Relaxed structures: MgCu2SiSe4

A uniaxial stress strained MgCu2SiSe4 along [010]. Positive strain is tensile. The atoms and the rest of the lattice relaxed, so that the only stress is the imposed one.

MgCu2SiSe4 (Pmn21), relaxed in HSE06 (VASP):
{"group": "Pmn2_1", "cell": {"a": 7.975, "b": 6.829, "c": 6.533}, "sites": [["Cu", "4b", 0.2473, 0.8221, 0.0003], ["Mg", "2a", 0, 0.6525, 0.5119], ["Se", "2a", 0, 0.306, 0.6589], ["Se", "2a", 0, 0.6422, 0.115], ["Se", "4b", 0.2305, 0.1616, 0.1293], ["Si", "2a", 0, 0.3239, 0.0088]]}

MgCu2SiSe4 (Pmn21), -1% uniaxial strain along [010], relaxed in HSE06 (VASP):
{"group": "Pmn2_1", "cell": {"a": 8.008, "b": 6.763, "c": 6.545}, "sites": [["Cu", "4b", 0.2481, 0.822, 0.0001], ["Mg", "2a", 0, 0.6531, 0.5108], ["Se", "2a", 0, 0.3046, 0.6596], ["Se", "2a", 0, 0.6456, 0.1147], ["Se", "4b", 0.2302, 0.163, 0.1299], ["Si", "2a", 0, 0.3248, 0.0087]]}

MgCu2SiSe4 (Pmn21), -1% uniaxial strain along [010], relaxed in PBEsol (VASP):
{"group": "Pmn2_1", "cell": {"a": 7.974, "b": 6.663, "c": 6.492}, "sites": [["Cu", "4b", 0.2483, 0.8215, 0.9997], ["Mg", "2a", 0, 0.6538, 0.5104], ["Se", "2a", 0, 0.2975, 0.6546], ["Se", "2a", 0, 0.654, 0.1113], ["Se", "4b", 0.2317, 0.1582, 0.1345], ["Si", "2a", 0, 0.3242, 0.0091]]}

MgCu2SiSe4 (Pmn21), -1% uniaxial strain along [010], relaxed in r2SCAN (VASP):
{"group": "Pmn2_1", "cell": {"a": 7.984, "b": 6.715, "c": 6.527}, "sites": [["Cu", "4b", 0.2487, 0.8238, 0.0001], ["Mg", "2a", 0, 0.6543, 0.5094], ["Se", "2a", 0, 0.3025, 0.657], ["Se", "2a", 0, 0.6506, 0.113], ["Se", "4b", 0.2313, 0.1616, 0.1328], ["Si", "2a", 0, 0.3252, 0.0086]]}

MgCu2SiSe4 (Pmn21), -0.5% uniaxial strain along [010], relaxed in HSE06 (VASP):
{"group": "Pmn2_1", "cell": {"a": 7.994, "b": 6.797, "c": 6.541}, "sites": [["Cu", "4b", 0.2477, 0.8221, 0.0002], ["Mg", "2a", 0, 0.6528, 0.5113], ["Se", "2a", 0, 0.3053, 0.6593], ["Se", "2a", 0, 0.6439, 0.1148], ["Se", "4b", 0.2303, 0.1623, 0.1296], ["Si", "2a", 0, 0.3244, 0.0087]]}

MgCu2SiSe4 (Pmn21), -0.5% uniaxial strain along [010], relaxed in PBEsol (VASP):
{"group": "Pmn2_1", "cell": {"a": 7.956, "b": 6.697, "c": 6.487}, "sites": [["Cu", "4b", 0.2479, 0.8224, 0], ["Mg", "2a", 0, 0.6533, 0.5109], ["Se", "2a", 0, 0.2982, 0.6541], ["Se", "2a", 0, 0.6525, 0.1113], ["Se", "4b", 0.2319, 0.1576, 0.1342], ["Si", "2a", 0, 0.324, 0.009]]}

MgCu2SiSe4 (Pmn21), -0.5% uniaxial strain along [010], relaxed in r2SCAN (VASP):
{"group": "Pmn2_1", "cell": {"a": 7.967, "b": 6.749, "c": 6.52}, "sites": [["Cu", "4b", 0.2481, 0.8237, 0.0002], ["Mg", "2a", 0, 0.6541, 0.5102], ["Se", "2a", 0, 0.3032, 0.6565], ["Se", "2a", 0, 0.6487, 0.1132], ["Se", "4b", 0.2315, 0.1606, 0.1324], ["Si", "2a", 0, 0.3246, 0.0086]]}

MgCu2SiSe4 (Pmn21), +0.5% uniaxial strain along [010], relaxed in HSE06 (VASP):
{"group": "Pmn2_1", "cell": {"a": 7.962, "b": 6.865, "c": 6.53}, "sites": [["Cu", "4b", 0.2469, 0.8221, 0.0004], ["Mg", "2a", 0, 0.6521, 0.5125], ["Se", "2a", 0, 0.3067, 0.6586], ["Se", "2a", 0, 0.6404, 0.1152], ["Se", "4b", 0.2307, 0.1609, 0.1289], ["Si", "2a", 0, 0.3235, 0.0088]]}

MgCu2SiSe4 (Pmn21), +0.5% uniaxial strain along [010], relaxed in PBEsol (VASP):
{"group": "Pmn2_1", "cell": {"a": 7.921, "b": 6.764, "c": 6.473}, "sites": [["Cu", "4b", 0.2469, 0.8224, 0.0002], ["Mg", "2a", 0, 0.653, 0.5124], ["Se", "2a", 0, 0.2998, 0.6532], ["Se", "2a", 0, 0.6489, 0.1117], ["Se", "4b", 0.2323, 0.1556, 0.1335], ["Si", "2a", 0, 0.3229, 0.0091]]}

MgCu2SiSe4 (Pmn21), +0.5% uniaxial strain along [010], relaxed in r2SCAN (VASP):
{"group": "Pmn2_1", "cell": {"a": 7.932, "b": 6.816, "c": 6.507}, "sites": [["Cu", "4b", 0.2469, 0.823, 0.0002], ["Mg", "2a", 0, 0.6537, 0.5118], ["Se", "2a", 0, 0.3047, 0.6557], ["Se", "2a", 0, 0.6447, 0.1139], ["Se", "4b", 0.2319, 0.1584, 0.1316], ["Si", "2a", 0, 0.3232, 0.0087]]}

MgCu2SiSe4 (Pmn21), +1% uniaxial strain along [010], relaxed in HSE06 (VASP):
{"group": "Pmn2_1", "cell": {"a": 7.946, "b": 6.899, "c": 6.524}, "sites": [["Cu", "4b", 0.2465, 0.8221, 0.0005], ["Mg", "2a", 0, 0.6518, 0.5132], ["Se", "2a", 0, 0.3074, 0.6583], ["Se", "2a", 0, 0.6387, 0.1154], ["Se", "4b", 0.2309, 0.1602, 0.1286], ["Si", "2a", 0, 0.323, 0.0089]]}

MgCu2SiSe4 (Pmn21), +1% uniaxial strain along [010], relaxed in PBEsol (VASP):
{"group": "Pmn2_1", "cell": {"a": 7.904, "b": 6.798, "c": 6.465}, "sites": [["Cu", "4b", 0.2464, 0.8224, 0.0003], ["Mg", "2a", 0, 0.6528, 0.5131], ["Se", "2a", 0, 0.3005, 0.6528], ["Se", "2a", 0, 0.6471, 0.112], ["Se", "4b", 0.2325, 0.1547, 0.1332], ["Si", "2a", 0, 0.3223, 0.0091]]}

MgCu2SiSe4 (Pmn21), +1% uniaxial strain along [010], relaxed in r2SCAN (VASP):
{"group": "Pmn2_1", "cell": {"a": 7.915, "b": 6.85, "c": 6.5}, "sites": [["Cu", "4b", 0.2465, 0.8229, 0.0003], ["Mg", "2a", 0, 0.6534, 0.5124], ["Se", "2a", 0, 0.3054, 0.6554], ["Se", "2a", 0, 0.643, 0.1141], ["Se", "4b", 0.2321, 0.1576, 0.1313], ["Si", "2a", 0, 0.3227, 0.0088]]}

MgCu2SiSe4 (Pmn21), +1% uniaxial strain along [010], other dimensions held, relaxed in HSE06 (VASP):
{"group": "Pmn2_1", "cell": {"a": 7.977, "b": 6.899, "c": 6.535}, "sites": [["Cu", "4b", 0.2468, 0.822, 0.0007], ["Mg", "2a", 0, 0.6521, 0.513], ["Se", "2a", 0, 0.3073, 0.6584], ["Se", "2a", 0, 0.6393, 0.1151], ["Se", "4b", 0.2305, 0.1608, 0.1286], ["Si", "2a", 0, 0.3233, 0.0088]]}

MgCu2SiSe4 (Pmn21), +1% uniaxial strain along [010], other dimensions held, relaxed in PBEsol (VASP):
{"group": "Pmn2_1", "cell": {"a": 7.939, "b": 6.798, "c": 6.48}, "sites": [["Cu", "4b", 0.2469, 0.8226, 0.0006], ["Mg", "2a", 0, 0.6531, 0.5126], ["Se", "2a", 0, 0.3002, 0.6529], ["Se", "2a", 0, 0.648, 0.1113], ["Se", "4b", 0.2321, 0.1555, 0.1333], ["Si", "2a", 0, 0.3227, 0.0091]]}

MgCu2SiSe4 (Pmn21), +1% uniaxial strain along [010], other dimensions held, relaxed in r2SCAN (VASP):
{"group": "Pmn2_1", "cell": {"a": 7.949, "b": 6.85, "c": 6.513}, "sites": [["Cu", "4b", 0.2469, 0.8227, 0.0005], ["Mg", "2a", 0, 0.6538, 0.5122], ["Se", "2a", 0, 0.3053, 0.6555], ["Se", "2a", 0, 0.6436, 0.1137], ["Se", "4b", 0.2317, 0.1581, 0.1313], ["Si", "2a", 0, 0.3229, 0.0087]]}
